Relaxed structures: HfN

Superlattices of HfN and InN were built with (001) interfaces. Each has n planes of Hf and then n of In, and n was varied. Each stands free: its atoms and lattice relaxed, so the two kinds of layer share one in-plane lattice. The two pure crystals are given unstrained, in the same structure.

HfN (Fm-3m), relaxed in r2SCAN (our DFT code):
{"group": "Fm-3m", "cell": {"a": 4.525}, "sites": [["Hf", "4a", 0, 0, 0], ["N", "4b", 0, 0, 0.5]]}

HfN (Fm-3m), relaxed in SCAN (VASP):
{"group": "Fm-3m", "cell": {"a": 4.497}, "sites": [["Hf", "4a", 0, 0, 0], ["N", "4b", 0, 0, 0.5]]}

HfInN2 (P4/mmm), 1 + 1 superlattice, relaxed in PBEsol (our DFT code):
{"group": "P4/mmm", "cell": {"a": 3.237, "c": 4.686}, "sites": [["Hf", "1d", 0.5, 0.5, 0.5], ["In", "1a", 0, 0, 0], ["N", "1b", 0, 0, 0.5], ["N", "1c", 0.5, 0.5, 0]]}

HfInN2 (P4/mmm), 1 + 1 superlattice, relaxed in SCAN (VASP):
{"group": "P4/mmm", "cell": {"a": 3.237, "c": 4.67}, "sites": [["Hf", "1d", 0.5, 0.5, 0.5], ["In", "1a", 0, 0, 0], ["N", "1b", 0, 0, 0.5], ["N", "1c", 0.5, 0.5, 0]]}

HfInN2 (P4/mmm), 1 + 1 superlattice, relaxed in rev-vdW-DF2 (CP2K):
{"group": "P4/mmm", "cell": {"a": 3.269, "c": 4.712}, "sites": [["Hf", "1d", 0.5, 0.5, 0.5], ["In", "1a", 0, 0, 0], ["N", "1b", 0, 0, 0.5], ["N", "1c", 0.5, 0.5, 0]]}

HfInN2 (P4/nmm), 2 + 2 superlattice, relaxed in r2SCAN (our DFT code):
{"group": "P4/nmm", "origin": 2, "cell": {"a": 3.206, "c": 9.477}, "sites": [["Hf", "2c", 0.25, 0.25, 0.6139], ["In", "2c", 0.25, 0.25, 0.1236], ["N", "2c", 0.25, 0.25, 0.3706], ["N", "2c", 0.25, 0.25, 0.8699]]}

HfInN2 (P4/nmm), 2 + 2 superlattice, relaxed in PBEsol (our DFT code):
{"group": "P4/nmm", "origin": 2, "cell": {"a": 3.197, "c": 9.443}, "sites": [["Hf", "2c", 0.25, 0.25, 0.6148], ["In", "2c", 0.25, 0.25, 0.1238], ["N", "2c", 0.25, 0.25, 0.3733], ["N", "2c", 0.25, 0.25, 0.8686]]}

HfInN2 (P4/mmm), 3 + 3 superlattice, relaxed in r2SCAN (our DFT code):
{"group": "P4/mmm", "cell": {"a": 3.227, "c": 14.05}, "sites": [["Hf", "1b", 0, 0, 0.5], ["Hf", "2h", 0.5, 0.5, 0.3432], ["In", "1c", 0.5, 0.5, 0], ["In", "2g", 0, 0, 0.1681], ["N", "1a", 0, 0, 0], ["N", "1d", 0.5, 0.5, 0.5], ["N", "2g", 0, 0, 0.3361], ["N", "2h", 0.5, 0.5, 0.1733]]}

HfInN2 (P4/mmm), 3 + 3 superlattice, relaxed in PBEsol (our DFT code):
{"group": "P4/mmm", "cell": {"a": 3.215, "c": 14.036}, "sites": [["Hf", "1b", 0, 0, 0.5], ["Hf", "2h", 0.5, 0.5, 0.3428], ["In", "1c", 0.5, 0.5, 0], ["In", "2g", 0, 0, 0.1685], ["N", "1a", 0, 0, 0], ["N", "1d", 0.5, 0.5, 0.5], ["N", "2g", 0, 0, 0.3377], ["N", "2h", 0.5, 0.5, 0.1748]]}

HfInN2 (P4/nmm), 4 + 4 superlattice, relaxed in r2SCAN (our DFT code):
{"group": "P4/nmm", "origin": 2, "cell": {"a": 3.233, "c": 18.798}, "sites": [["Hf", "2c", 0.25, 0.25, 0.4435], ["Hf", "2c", 0.25, 0.25, 0.6793], ["In", "2c", 0.25, 0.25, 0.1899], ["In", "2c", 0.25, 0.25, 0.9364], ["N", "2c", 0.25, 0.25, 0.065], ["N", "2c", 0.25, 0.25, 0.3198], ["N", "2c", 0.25, 0.25, 0.5638], ["N", "2c", 0.25, 0.25, 0.8018]]}

HfInN2 (P4/nmm), 4 + 4 superlattice, relaxed in PBEsol (our DFT code):
{"group": "P4/nmm", "origin": 2, "cell": {"a": 3.217, "c": 18.775}, "sites": [["Hf", "2c", 0.25, 0.25, 0.4421], ["Hf", "2c", 0.25, 0.25, 0.6788], ["In", "2c", 0.25, 0.25, 0.1902], ["In", "2c", 0.25, 0.25, 0.9363], ["N", "2c", 0.25, 0.25, 0.0651], ["N", "2c", 0.25, 0.25, 0.3202], ["N", "2c", 0.25, 0.25, 0.5615], ["N", "2c", 0.25, 0.25, 0.8009]]}

InN (Fm-3m), relaxed in SCAN (VASP):
{"group": "Fm-3m", "cell": {"a": 4.643}, "sites": [["In", "4a", 0, 0, 0], ["N", "4b", 0, 0, 0.5]]}

InN (Fm-3m), relaxed in rev-vdW-DF2 (CP2K):
{"group": "Fm-3m", "cell": {"a": 4.718}, "sites": [["In", "4a", 0, 0, 0], ["N", "4b", 0, 0, 0.5]]}
